Relaxed structures: MoB

Biaxial strain was applied to MoB in the (110) plane. Positive strain is tensile. The atoms and the rest of the lattice relaxed, so that the only stress is the imposed one.

MoB (I41/amd), -1.2% biaxial strain in the (110) plane, relaxed in LDA (VASP):
{"group": "Fddd", "origin": 2, "cell": {"a": 4.317, "b": 4.398, "c": 16.628}, "sites": [["B", "16g", 0.125, 0.125, 0.4697], ["Mo", "16g", 0.125, 0.125, 0.3222]]}

MoB (I41/amd), -2.4% biaxial strain in the (110) plane, relaxed in LDA (VASP):
{"group": "Fddd", "origin": 2, "cell": {"a": 4.264, "b": 4.429, "c": 16.426}, "sites": [["B", "16g", 0.125, 0.125, 0.4696], ["Mo", "16g", 0.125, 0.125, 0.3223]]}

MoB (I41/amd), -3.6% biaxial strain in the (110) plane, relaxed in LDA (VASP):
{"group": "Fddd", "origin": 2, "cell": {"a": 4.212, "b": 4.462, "c": 16.224}, "sites": [["B", "16g", 0.125, 0.125, 0.4696], ["Mo", "16g", 0.125, 0.125, 0.3224]]}

MoB (I41/amd), -3.6% biaxial strain in the (110) plane, relaxed in r2SCAN (VASP):
{"group": "Fddd", "origin": 2, "cell": {"a": 4.249, "b": 4.498, "c": 16.371}, "sites": [["B", "16g", 0.125, 0.125, 0.4696], ["Mo", "16g", 0.125, 0.125, 0.3223]]}

MoB (I41/amd), -3.6% biaxial strain in the (110) plane, other dimensions held, relaxed in LDA (VASP):
{"group": "Fddd", "origin": 2, "cell": {"a": 4.212, "b": 4.369, "c": 16.224}, "sites": [["B", "16g", 0.125, 0.125, 0.4696], ["Mo", "16g", 0.125, 0.125, 0.3225]]}
